ZnSiN2 (R3m)

The starting structure is that of BN (F-43m), with B replaced by equal parts of Zn and Si in one ordered arrangement.

We optimised the atoms and lattice with plane-wave PBEsol in VASP, keeping the symmetry. We then ran G0W0@PBE (VASP) on the result. For comparison we relaxed it with the machine-learned potential PET-OMat-S+D3(BJ).

Computing times, on virtual CPUs of a shared server
Method | k-points | One run
PBEsol (VASP) | 11×11×11 | not given
r2SCAN (VASP) | 11×11×11 | not given
PBE0@PBE (GPAW) | 6×6×6 | 11 min on 2 CPUs
G0W0@PBE (VASP) | 5×5×5 | not given
PET-OMat-S+D3(BJ) | n/a | under 1 s on 1 CPU
One run is the wall time to compute the 4-atom cell from scratch, at fixed geometry with those k-points, plus any analysis of its bands, orbitals and charges, which differs between methods.

The G0W0@PBE gap is rough, as its k-mesh is coarse.

The crystal is trigonal, R3m (No. 160, hexagonal axes), with a = 3.058 Å, c = 15.493 Å. Its sites are N 3a (0, 0, 0.3865), 3a (0, 0, 0.8676); Si 3a (0, 0, 0.4932); Zn 3a (0, 0, 0.0027). Zn has 4 N at 1.93 to 2.09 Å; Si has 4 N at 1.65 to 1.88 Å.

At 0 K, PBEsol finds no imaginary vibration at the zone centre.

Property | Method and value
Band gap (eV) | PBEsol gives 0.68, G0W0@PBE gives 1.99
Formation energy (eV/atom) | PBEsol gives −0.624, PET-OMat-S+D3(BJ) gives −0.631
Volume per atom (Å³) | PBEsol gives 10.46, PET-OMat-S+D3(BJ) gives 10.49
Bulk modulus (GPa) | PBEsol gives 185, PET-OMat-S+D3(BJ) gives 175
Harmonic-mean electron mass (m_e) | PBEsol gives 0.224
Harmonic-mean hole mass (m_e) | PBEsol gives 0.56

In PBEsol the gap is direct; the valence edge is mainly N p; the conduction edge is mainly N s and Si s. Local-orbital LDA in the program SIESTA disagrees on the formation energy, giving −0.973 eV/atom. The hybrid PBE0@PBE in the program GPAW disagrees on the band gap, giving 2.90 eV.

A sample of this composition has been made, with a cell that fits Pna21 (Häusler et al., 2017).